Relaxed structures: Ga7P3As4

The amount of Se in Ga7P3As4 was varied, by putting it in place of one As atom (site 3 of 4) in cells of 56 and 14 atoms. In each cell the atoms and the lattice relaxed.

Ga7P3As4 (R3m), relaxed in r2SCAN+D3(BJ)-ATM:
{"group": "R3m", "cell": {"a": 3.927, "c": 67.341}, "sites": [["As", "3a", 0, 0, 0.0362], ["As", "3a", 0, 0, 0.3208], ["As", "3a", 0, 0, 0.6055], ["As", "3a", 0, 0, 0.7516], ["Ga", "3a", 0, 0, 0], ["Ga", "3a", 0, 0, 0.1436], ["Ga", "3a", 0, 0, 0.2846], ["Ga", "3a", 0, 0, 0.4308], ["Ga", "3a", 0, 0, 0.5692], ["Ga", "3a", 0, 0, 0.7154], ["Ga", "3a", 0, 0, 0.8564], ["P", "3a", 0, 0, 0.1786], ["P", "3a", 0, 0, 0.4658], ["P", "3a", 0, 0, 0.8914]]}

Ga7P3As4 (R3m), relaxed in HSE06:
{"group": "R3m", "cell": {"a": 3.953, "c": 67.746}, "sites": [["As", "3a", 0, 0, 0.0363], ["As", "3a", 0, 0, 0.3209], ["As", "3a", 0, 0, 0.6055], ["As", "3a", 0, 0, 0.7516], ["Ga", "3a", 0, 0, 0], ["Ga", "3a", 0, 0, 0.1436], ["Ga", "3a", 0, 0, 0.2846], ["Ga", "3a", 0, 0, 0.4308], ["Ga", "3a", 0, 0, 0.5692], ["Ga", "3a", 0, 0, 0.7154], ["Ga", "3a", 0, 0, 0.8564], ["P", "3a", 0, 0, 0.1786], ["P", "3a", 0, 0, 0.4658], ["P", "3a", 0, 0, 0.8914]]}

Se substituting for As (site 3 of 4) in Ga7P3As4 (R3m), 6.25% Se, relaxed in r2SCAN:
{"group": "R3m", "cell": {"a": 7.91, "c": 67.605}, "sites": [["As", "3a", 0, 0, 0.2482], ["As", "3a", 0, 0, 0.6789], ["As", "3a", 0, 0, 0.9636], ["As", "9b", 0.0001, 0.5, 0.9635], ["As", "9b", 0.0032, 0.5016, 0.395], ["As", "9b", 0.1667, 0.3334, 0.5815], ["As", "9b", 0.1671, 0.3343, 0.0123], ["Ga", "3a", 0, 0, 0.1441], ["Ga", "3a", 0, 0, 0.2843], ["Ga", "3a", 0, 0, 0.4331], ["Ga", "3a", 0, 0, 0.569], ["Ga", "3a", 0, 0, 0.715], ["Ga", "3a", 0, 0, 0.8564], ["Ga", "3a", 0, 0, 0.9998], ["Ga", "9b", 0.0001, 0.5, 0.569], ["Ga", "9b", 0.0007, 0.5003, 0.1439], ["Ga", "9b", 0.0132, 0.5066, 0.7149], ["Ga", "9b", 0.1667, 0.3334, 0.1898], ["Ga", "9b", 0.1667, 0.3334, 0.6177], ["Ga", "9b", 0.1671, 0.3342, 0.333], ["Ga", "9b", 0.1672, 0.3343, 0.7648], ["P", "3a", 0, 0, 0.1089], ["P", "3a", 0, 0, 0.5341], ["P", "3a", 0, 0, 0.8213], ["P", "9b", 0.1667, 0.3334, 0.8674], ["P", "9b", 0.1667, 0.3334, 0.1547], ["P", "9b", 0.1677, 0.3354, 0.442], ["Se", "3a", 0, 0, 0.3948]]}

Se substituting for As (site 3 of 4) in Ga7P3As4 (R3m), 6.25% Se, relaxed in PBEsol:
{"group": "R3m", "cell": {"a": 7.898, "c": 67.49}, "sites": [["As", "3a", 0, 0, 0.0364], ["As", "3a", 0, 0, 0.3211], ["As", "3a", 0, 0, 0.7519], ["As", "9b", 0.0002, 0.5001, 0.7519], ["As", "9b", 0.0011, 0.5006, 0.3211], ["As", "9b", 0.1668, 0.3335, 0.3699], ["As", "9b", 0.1684, 0.3368, 0.9382], ["Ga", "3a", 0, 0, 0.0001], ["Ga", "3a", 0, 0, 0.1437], ["Ga", "3a", 0, 0, 0.285], ["Ga", "3a", 0, 0, 0.431], ["Ga", "3a", 0, 0, 0.5671], ["Ga", "3a", 0, 0, 0.7158], ["Ga", "3a", 0, 0, 0.8558], ["Ga", "9b", 0.0002, 0.5001, 0.7157], ["Ga", "9b", 0.0002, 0.5001, 0.1435], ["Ga", "9b", 0.0008, 0.5004, 0.0004], ["Ga", "9b", 0.0014, 0.5007, 0.5684], ["Ga", "9b", 0.1667, 0.3335, 0.7644], ["Ga", "9b", 0.1671, 0.3341, 0.1894], ["Ga", "9b", 0.1733, 0.3466, 0.6184], ["P", "3a", 0, 0, 0.1788], ["P", "3a", 0, 0, 0.4659], ["P", "3a", 0, 0, 0.891], ["P", "9b", 0.0002, 0.5001, 0.1786], ["P", "9b", 0.0016, 0.5008, 0.8912], ["P", "9b", 0.1667, 0.3335, 0.7993], ["Se", "3a", 0, 0, 0.6052]]}

Se substituting for As (site 3 of 4) in Ga7P3As4 (R3m), 6.25% Se, relaxed in r2SCAN+D3(BJ)-ATM:
{"group": "R3m", "cell": {"a": 7.88, "c": 67.329}, "sites": [["As", "3a", 0, 0, 0.2518], ["As", "3a", 0, 0, 0.5364], ["As", "3a", 0, 0, 0.821], ["As", "9b", 0, 0.5, 0.2518], ["As", "9b", 0.001, 0.5005, 0.8211], ["As", "9b", 0.1667, 0.3334, 0.8698], ["As", "9b", 0.1683, 0.3366, 0.4383], ["Ga", "3a", 0, 0, 0.0669], ["Ga", "3a", 0, 0, 0.2156], ["Ga", "3a", 0, 0, 0.3559], ["Ga", "3a", 0, 0, 0.5002], ["Ga", "3a", 0, 0, 0.6436], ["Ga", "3a", 0, 0, 0.7849], ["Ga", "3a", 0, 0, 0.931], ["Ga", "9b", 0.0001, 0.5, 0.2157], ["Ga", "9b", 0.0008, 0.5004, 0.5003], ["Ga", "9b", 0.0008, 0.5004, 0.0685], ["Ga", "9b", 0.1667, 0.3334, 0.9769], ["Ga", "9b", 0.1667, 0.3334, 0.2644], ["Ga", "9b", 0.167, 0.3341, 0.6894], ["Ga", "9b", 0.1732, 0.3464, 0.1184], ["P", "3a", 0, 0, 0.3912], ["P", "3a", 0, 0, 0.6787], ["P", "3a", 0, 0, 0.9659], ["P", "9b", 0.0001, 0.5001, 0.9659], ["P", "9b", 0.0001, 0.5001, 0.6787], ["P", "9b", 0.0021, 0.5011, 0.3913], ["Se", "3a", 0, 0, 0.1052]]}

Se substituting for As (site 3 of 4) in Ga7P3As4 (R3m), 6.25% Se, relaxed in HSE06:
{"group": "R3m", "cell": {"a": 7.919, "c": 67.93}, "sites": [["As", "3a", 0, 0, 0.2517], ["As", "3a", 0, 0, 0.5366], ["As", "3a", 0, 0, 0.821], ["As", "9b", 0.0001, 0.5001, 0.5364], ["As", "9b", 0.0002, 0.5001, 0.821], ["As", "9b", 0.1668, 0.3336, 0.5851], ["As", "9b", 0.1679, 0.3357, 0.4385], ["Ga", "3a", 0, 0, 0.0672], ["Ga", "3a", 0, 0, 0.2156], ["Ga", "3a", 0, 0, 0.356], ["Ga", "3a", 0, 0, 0.5004], ["Ga", "3a", 0, 0, 0.6435], ["Ga", "3a", 0, 0, 0.785], ["Ga", "3a", 0, 0, 0.931], ["Ga", "9b", 0.0001, 0.5, 0.9309], ["Ga", "9b", 0.0006, 0.5003, 0.5003], ["Ga", "9b", 0.001, 0.5005, 0.0687], ["Ga", "9b", 0.1667, 0.3334, 0.9769], ["Ga", "9b", 0.1667, 0.3335, 0.6894], ["Ga", "9b", 0.1667, 0.3335, 0.549], ["Ga", "9b", 0.1731, 0.3463, 0.1185], ["P", "3a", 0, 0, 0.3911], ["P", "3a", 0, 0, 0.6785], ["P", "3a", 0, 0, 0.9659], ["P", "9b", 0.0001, 0.5, 0.6786], ["P", "9b", 0.0002, 0.5001, 0.9658], ["P", "9b", 0.0017, 0.5009, 0.3912], ["Se", "3a", 0, 0, 0.1052]]}

Se substituting for As (site 3 of 4) in Ga7P3As4 (R3m), 25% Se, relaxed in r2SCAN:
14
Lattice="-1.9869 3.4415 0 3.9739 0 0 -1.9869 -1.1472 -22.7387" pbc="T T T"
As 0 0 -21.962
Ga 0 0 -19.489
Se -1.987 1.147 -18.461
Ga -1.987 1.147 -15.893
P 0 2.294 -15.262
Ga 0 2.294 -12.866
P 0 0 -12.159
Ga 0 0 -9.782
P 1.987 1.147 -9.047
Ga 1.987 1.147 -6.683
As 0 2.294 -5.845
Ga 0 2.294 -3.394
As 0 0 -2.549
Ga 0 0 -0.094

Se substituting for As (site 3 of 4) in Ga7P3As4 (R3m), 25% Se, relaxed in PBEsol:
14
Lattice="-1.9846 3.4373 0 3.9691 0 0 -1.9846 -1.1458 -22.629" pbc="T T T"
As 0 0 -21.842
Ga 0 0 -19.383
Se -1.985 1.146 -18.376
Ga -1.985 1.146 -15.817
P 0 2.292 -15.196
Ga 0 2.292 -12.805
P 0 0 -12.112
Ga 0 0 -9.741
P 1.985 1.146 -9.016
Ga 1.985 1.146 -6.657
As 0 2.292 -5.821
Ga 0 2.292 -3.374
As 0 0 -2.528
Ga 0 0 -0.079

Se substituting for As (site 3 of 4) in Ga7P3As4 (R3m), 25% Se, relaxed in r2SCAN+D3(BJ)-ATM:
14
Lattice="-1.9792 3.428 0 3.9583 0 0 -1.9792 -1.1427 -22.6323" pbc="T T T"
As 0 0 -21.851
Ga 0 0 -19.39
Se -1.979 1.143 -18.373
Ga -1.979 1.143 -15.819
P 0 2.285 -15.199
Ga 0 2.285 -12.815
P 0 0 -12.109
Ga 0 0 -9.741
P 1.979 1.143 -9.009
Ga 1.979 1.143 -6.652
As 0 2.285 -5.817
Ga 0 2.285 -3.374
As 0 0 -2.533
Ga 0 0 -0.086

Se substituting for As (site 3 of 4) in Ga7P3As4 (R3m), 25% Se, relaxed in HSE06:
14
Lattice="-1.995 3.4554 0 3.99 0 0 -1.995 -1.1518 -22.8553" pbc="T T T"
As 0 0 -22.088
Ga 0 0 -19.593
Se -1.995 1.152 -18.553
Ga -1.995 1.152 -15.984
P 0 2.304 -15.327
Ga 0 2.304 -12.922
P 0 0 -12.206
Ga 0 0 -9.822
P 1.995 1.152 -9.088
Ga 1.995 1.152 -6.713
As 0 2.304 -5.879
Ga 0 2.304 -3.417
As 0 0 -2.575
Ga 0 0 -0.106
